Relaxed structures: Nb2Os

In Nb2Os, every Nb atom was replaced by Ti, V or Ta. Each began in the structure of Nb2Os, and the atoms and the lattice relaxed within its symmetry.

Ti2Os (P-3m1), spin-polarized, relaxed in PBEsol (our DFT code):
{"group": "P-3m1", "cell": {"a": 4.38, "c": 5.362}, "sites": [["Os", "2d", "1/3", "2/3", 0.6741], ["Ti", "1a", 0, 0, 0], ["Ti", "1b", 0, 0, 0.5], ["Ti", "2d", "1/3", "2/3", 0.1754]]}

Ti2Os (P-3m1), spin-polarized, relaxed in LDA (VASP) (doubtful):
{"group": "P-3m1", "cell": {"a": 4.374, "c": 5.241}, "sites": [["Os", "2d", "1/3", "2/3", 0.6761], ["Ti", "1a", 0, 0, 0], ["Ti", "1b", 0, 0, 0.5], ["Ti", "2d", "1/3", "2/3", 0.1745]]}

Ti2Os (P-3m1), spin-polarized, relaxed in r2SCAN-L (VASP):
{"group": "P-3m1", "cell": {"a": 4.431, "c": 5.454}, "sites": [["Os", "2d", "1/3", "2/3", 0.6753], ["Ti", "1a", 0, 0, 0], ["Ti", "1b", 0, 0, 0.5], ["Ti", "2d", "1/3", "2/3", 0.1765]]}

Ti2Os (P-3m1), spin-polarized, relaxed in HSE06 (our DFT code):
{"group": "P-3m1", "cell": {"a": 4.403, "c": 5.422}, "sites": [["Os", "2d", "1/3", "2/3", 0.6726], ["Ti", "1a", 0, 0, 0], ["Ti", "1b", 0, 0, 0.5], ["Ti", "2d", "1/3", "2/3", 0.1745]]}

V2Os (P-3m1), relaxed in r2SCAN-L (VASP):
{"group": "P-3m1", "cell": {"a": 4.239, "c": 5.198}, "sites": [["Os", "2d", "1/3", "2/3", 0.6686], ["V", "1a", 0, 0, 0], ["V", "1b", 0, 0, 0.5], ["V", "2d", "1/3", "2/3", 0.1604]]}

Ta2Os (P-3m1), relaxed in PBEsol (our DFT code):
{"group": "P-3m1", "cell": {"a": 4.51, "c": 5.512}, "sites": [["Os", "2d", "1/3", "2/3", 0.6641], ["Ta", "1a", 0, 0, 0], ["Ta", "1b", 0, 0, 0.5], ["Ta", "2d", "1/3", "2/3", 0.1675]]}

Ta2Os (P-3m1), relaxed in LDA (VASP):
{"group": "P-3m1", "cell": {"a": 4.491, "c": 5.487}, "sites": [["Os", "2d", "1/3", "2/3", 0.6641], ["Ta", "1a", 0, 0, 0], ["Ta", "1b", 0, 0, 0.5], ["Ta", "2d", "1/3", "2/3", 0.1671]]}

Ta2Os (P-3m1), relaxed in r2SCAN-L (VASP):
{"group": "P-3m1", "cell": {"a": 4.551, "c": 5.562}, "sites": [["Os", "2d", "1/3", "2/3", 0.6637], ["Ta", "1a", 0, 0, 0], ["Ta", "1b", 0, 0, 0.5], ["Ta", "2d", "1/3", "2/3", 0.1677]]}

Ta2Os (P-3m1), relaxed in HSE06 (our DFT code):
{"group": "P-3m1", "cell": {"a": 4.531, "c": 5.529}, "sites": [["Os", "2d", "1/3", "2/3", 0.6624], ["Ta", "1a", 0, 0, 0], ["Ta", "1b", 0, 0, 0.5], ["Ta", "2d", "1/3", "2/3", 0.1675]]}

V2Os (P-3m1), held on the lattice of Nb2Os, relaxed in r2SCAN (our DFT code):
{"group": "P-3m1", "cell": {"a": 4.537, "c": 5.548}, "sites": [["Os", "2d", "1/3", "2/3", 0.6705], ["V", "1a", 0, 0, 0], ["V", "1b", 0, 0, 0.5], ["V", "2d", "1/3", "2/3", 0.1621]]}

V2Os (P-3m1), held on the lattice of Nb2Os, relaxed in PBEsol (our DFT code):
{"group": "P-3m1", "cell": {"a": 4.507, "c": 5.508}, "sites": [["Os", "2d", "1/3", "2/3", 0.6699], ["V", "1a", 0, 0, 0], ["V", "1b", 0, 0, 0.5], ["V", "2d", "1/3", "2/3", 0.1621]]}

V2Os (P-3m1), held on the lattice of Nb2Os, relaxed in LDA (VASP):
{"group": "P-3m1", "cell": {"a": 4.486, "c": 5.48}, "sites": [["Os", "2d", "1/3", "2/3", 0.671], ["V", "1a", 0, 0, 0], ["V", "1b", 0, 0, 0.5], ["V", "2d", "1/3", "2/3", 0.1611]]}

V2Os (P-3m1), held on the lattice of Nb2Os, relaxed in r2SCAN-L (VASP):
{"group": "P-3m1", "cell": {"a": 4.549, "c": 5.562}, "sites": [["Os", "2d", "1/3", "2/3", 0.6711], ["V", "1a", 0, 0, 0], ["V", "1b", 0, 0, 0.5], ["V", "2d", "1/3", "2/3", 0.1623]]}

V2Os (P-3m1), held on the lattice of Nb2Os, relaxed in HSE06 (our DFT code):
{"group": "P-3m1", "cell": {"a": 4.523, "c": 5.508}, "sites": [["Os", "2d", "1/3", "2/3", 0.6699], ["V", "1a", 0, 0, 0], ["V", "1b", 0, 0, 0.5], ["V", "2d", "1/3", "2/3", 0.1597]]}
